Relaxed structures: MnCoPt2Ni2

In MnCoPt2Ni2, every Pt atom was replaced by Fe or Pd. Each began in the structure of MnCoPt2Ni2, and the atoms and the lattice relaxed within its symmetry.

MnCoPt2Ni2 (P2/m), spin-polarized, relaxed in HSE06 (doubtful):
{"group": "P2/m", "cell": {"a": 4.507, "b": 2.833, "c": 6.434, "beta": 97.04}, "sites": [["Co", "1h", 0.5, 0.5, 0.5], ["Mn", "1c", 0, 0, 0.5], ["Ni", "2n", 0.2206, 0.5, 0.8176], ["Pt", "2m", 0.281, 0, 0.1642]]}

MnCoFe2Ni2 (P2/m), spin-polarized, relaxed in PBEsol:
{"group": "P2/m", "cell": {"a": 4.267, "b": 2.446, "c": 6.023, "beta": 90.56}, "sites": [["Co", "1h", 0.5, 0.5, 0.5], ["Fe", "2m", 0.3337, 0, 0.8286], ["Mn", "1c", 0, 0, 0.5], ["Ni", "2n", 0.1665, 0.5, 0.1664]]}

MnCoPd2Ni2 (P2/m), spin-polarized, relaxed in r2SCAN:
{"group": "P2/m", "cell": {"a": 4.418, "b": 2.699, "c": 6.433, "beta": 94.46}, "sites": [["Co", "1h", 0.5, 0.5, 0.5], ["Mn", "1c", 0, 0, 0.5], ["Ni", "2n", 0.1952, 0.5, 0.8139], ["Pd", "2m", 0.305, 0, 0.1636]]}

MnCoPd2Ni2 (P2/m), spin-polarized, relaxed in HSE06 (doubtful):
{"group": "P2/m", "cell": {"a": 4.535, "b": 2.831, "c": 6.409, "beta": 96.15}, "sites": [["Co", "1h", 0.5, 0.5, 0.5], ["Mn", "1c", 0, 0, 0.5], ["Ni", "2n", 0.2157, 0.5, 0.8179], ["Pd", "2m", 0.2864, 0, 0.1633]]}

MnCoFe2Ni2 (P2/m), held on the lattice of MnCoPt2Ni2, spin-polarized, relaxed in PBEsol:
{"group": "P2/m", "cell": {"a": 4.409, "b": 2.667, "c": 6.348, "beta": 92.06}, "sites": [["Co", "1h", 0.5, 0.5, 0.5], ["Fe", "2m", 0.3474, 0, 0.167], ["Mn", "1c", 0, 0, 0.5], ["Ni", "2n", 0.1579, 0.5, 0.838]]}

MnCoFe2Ni2 (P2/m), held on the lattice of MnCoPt2Ni2, spin-polarized, relaxed in r2SCAN:
{"group": "P2/m", "cell": {"a": 4.434, "b": 2.712, "c": 6.456, "beta": 93.47}, "sites": [["Co", "1h", 0.5, 0.5, 0.5], ["Fe", "2m", 0.3623, 0, 0.1703], ["Mn", "1c", 0, 0, 0.5], ["Ni", "2n", 0.1432, 0.5, 0.8372]]}

MnCoFe2Ni2 (P2/m), held on the lattice of MnCoPt2Ni2, spin-polarized, relaxed in HSE06:
{"group": "P2/m", "cell": {"a": 4.507, "b": 2.834, "c": 6.435, "beta": 97.17}, "sites": [["Co", "1h", 0.5, 0.5, 0.5], ["Fe", "2m", 0.3603, 0, 0.1704], ["Mn", "1c", 0, 0, 0.5], ["Ni", "2n", 0.1443, 0.5, 0.8385]]}
